SrCaNi2O4 (I4/mmm)

This crystal was built from SrCuO2 (P4/mmm) by replacing 50% of the Sr by Ca in an ordered pattern, then replacing Cu by Ni.

Method
We optimised the atoms and lattice with plane-wave r2SCAN in VASP, keeping the symmetry. We then ran the hybrid HSE06 (VASP) on the result. For comparison we relaxed it with PBEsol (VASP) and the machine-learned potential PET-OMat-S.

Computing times, on virtual CPUs of a shared Intel Xeon server
Method | k-points | One run
r2SCAN (VASP) | 9×9×9 | not given
r2SCAN (GPAW) | 9×9×9 | 7 min on 8 CPUs
PBEsol (VASP) | 9×9×9 | not given
TASK (VASP) | 9×9×9 | not given
HSE06 (VASP) | 5×5×5 | not given
PET-OMat-S | n/a | under 1 s on 1 CPU
PBEsol+DMFT (w2dynamics) | 10×10×10 | not given
One run is the wall time to compute the 8-atom cell from scratch, at fixed geometry with those k-points, plus any analysis of its bands, orbitals and charges, which differs between methods. DMFT's k-points and times are for primitive cells, which can have fewer atoms, and one run covers its bands and all the iterations of its loop.

A machine-learned potential finds that this structure, once disturbed, distorts and gains at least 8 meV per atom. r2SCAN tends to overstate a metal's moments. r2SCAN often misses the gap of magnetic compounds like this one. The density of states is a broadened average over interpolated bands, and can be 20% or more from the value at the Fermi level itself. The spins were started parallel, and another order may lie lower.

Structure
The crystal is tetragonal (I4/mmm). Its primitive cell in extended XYZ format, in Å:
8
Lattice="3.8117 0 3.3623 0 3.8117 3.3623 -3.8117 0 3.3623" pbc="T T T"
O 0 1.906 1.681
O 0 1.906 5.043
O 1.906 0 1.681
O -1.906 0 1.681
Ni -1.906 1.906 5.043
Ni 1.906 1.906 5.043
Ca 0 0 0
Sr 0 0 3.362

Properties
Property | Method and value
Formation energy (eV/atom) | r2SCAN gives −2.054
Spin moment per atom (μB) | r2SCAN gives 0.21, PBEsol gives 0.10, HSE06 gives 0.00
Volume per atom (Å³) | r2SCAN gives 12.21, PET-OMat-S gives 12.83
Bulk modulus (GPa) | PET-OMat-S gives 99
Density of states at E_F (states/eV per atom) | r2SCAN gives 0.48, PBEsol gives 0.68

It has no band gap in r2SCAN, and the states at the Fermi level are mainly Ni d. Dynamical mean-field theory (PBEsol+DMFT in w2dynamics; U = 8.9 eV and J = 0.93 eV on Ni d; a static U of 8 eV on O p) describes the paramagnet at 600 K. Such results depend on U and J, and a gap is typically 0.6 eV off. The paramagnet is an insulator, whose states are 57% Ni d just below the gap and 64% just above. It has a gap of about 0.6 eV and unscreened d moments of up to 1.8 μB.

Stability
At 0 K, PET-OMat-S finds it unstable, with imaginary vibration at the zone centre (down to 134i cm⁻¹).